Orthorhombic RuZr2NbN4 from first principles

This crystal was modelled from HfZr2NbN4 (Cmmm; itself made from ZrN by substitution) by replacing Hf by Ru.

PBEsol: plane-wave DFT (VASP), gave the structure
PET-MAD-S 1.6: machine-learned potential, relaxed for itself

Computing times, on virtual CPUs of a shared server
Method | k-points | One run
PBEsol (VASP) | 7×7×12 | 3.6 min on 2 CPUs
r2SCAN (VASP) | 7×7×12 | 7.5 min on 2 CPUs
PET-MAD-S 1.6 | n/a | under 1 s on 1 CPU
One run is the wall time to compute the 8-atom cell from scratch, at fixed geometry with those k-points, plus any analysis of its bands, orbitals and charges, which differs between methods.

A machine-learned potential finds that this structure, once disturbed, distorts and gains at least 49 meV per atom. The density of states is a broadened average over interpolated bands, and can be 20% or more from the value at the Fermi level itself.

The crystal is orthorhombic (Cmmm). Its primitive cell in POSCAR format:
RuZr2NbN4
1.0
5.4266 -0.0292 0
-1.831 5.1085 0
0 0 3.1758
N Zr Nb Ru
4 2 1 1
Direct
0.753 0.247 0
0.2498 0.2498 0.5
0.7502 0.7502 0.5
0.247 0.753 0
0 0.5 0.5
0.5 0 0.5
0 0 0
0.5 0.5 0

Method | Formation energy (eV/atom) | Volume per atom (Å³) | Bulk modulus (GPa) | Density of states at E_F (states/eV per atom)
PBEsol | −1.091 | 10.98 | n/a | 0.72
PET-MAD-S 1.6 | −1.097 | 11.19 | 254 | n/a

It has no band gap in PBEsol, and the states at the Fermi level are mainly Nb d and Ru d.

At 0 K, PET-MAD-S 1.6 finds it unstable, with imaginary vibration at the zone centre (down to 143i cm⁻¹).